Relaxed structures: TiSi3C4

In TiSi3C4, every Ti atom was replaced by Zr or Hf. Each began in the structure of TiSi3C4, and the atoms and the lattice relaxed within its symmetry.

TiSi3C4 (P-4m2), relaxed in HSE06 (VASP):
{"group": "P-4m2", "cell": {"a": 3.123, "c": 8.963}, "sites": [["C", "2g", 0, 0.5, 0.1409], ["C", "2g", 0, 0.5, 0.6197], ["Si", "1d", 0, 0, 0.5], ["Si", "2f", 0.5, 0.5, 0.2589], ["Ti", "1a", 0, 0, 0]]}

ZrSi3C4 (P-4m2), relaxed in HSE06 (VASP):
{"group": "P-4m2", "cell": {"a": 3.185, "c": 9.198}, "sites": [["C", "2g", 0, 0.5, 0.1553], ["C", "2g", 0, 0.5, 0.6148], ["Si", "1d", 0, 0, 0.5], ["Si", "2f", 0.5, 0.5, 0.2683], ["Zr", "1a", 0, 0, 0]]}

HfSi3C4 (P-4m2), relaxed in HSE06 (VASP):
{"group": "P-4m2", "cell": {"a": 3.181, "c": 9.149}, "sites": [["C", "2g", 0, 0.5, 0.1527], ["C", "2g", 0, 0.5, 0.6156], ["Hf", "1a", 0, 0, 0], ["Si", "1d", 0, 0, 0.5], ["Si", "2f", 0.5, 0.5, 0.2668]]}

ZrSi3C4 (P-4m2), held on the lattice of TiSi3C4, relaxed in HSE06 (VASP):
{"group": "P-4m2", "cell": {"a": 3.123, "c": 8.963}, "sites": [["C", "2g", 0, 0.5, 0.1564], ["C", "2g", 0, 0.5, 0.6145], ["Si", "1d", 0, 0, 0.5], ["Si", "2f", 0.5, 0.5, 0.269], ["Zr", "1a", 0, 0, 0]]}

ZrSi3C4 (P-4m2), held on the lattice of TiSi3C4, relaxed in PBEsol (VASP):
{"group": "P-4m2", "cell": {"a": 3.127, "c": 8.981}, "sites": [["C", "2g", 0, 0.5, 0.1562], ["C", "2g", 0, 0.5, 0.6147], ["Si", "1d", 0, 0, 0.5], ["Si", "2f", 0.5, 0.5, 0.2683], ["Zr", "1a", 0, 0, 0]]}

ZrSi3C4 (P-4m2), held on the lattice of TiSi3C4, relaxed in r2SCAN (VASP):
{"group": "P-4m2", "cell": {"a": 3.131, "c": 8.993}, "sites": [["C", "2g", 0, 0.5, 0.1569], ["C", "2g", 0, 0.5, 0.6145], ["Si", "1d", 0, 0, 0.5], ["Si", "2f", 0.5, 0.5, 0.2688], ["Zr", "1a", 0, 0, 0]]}
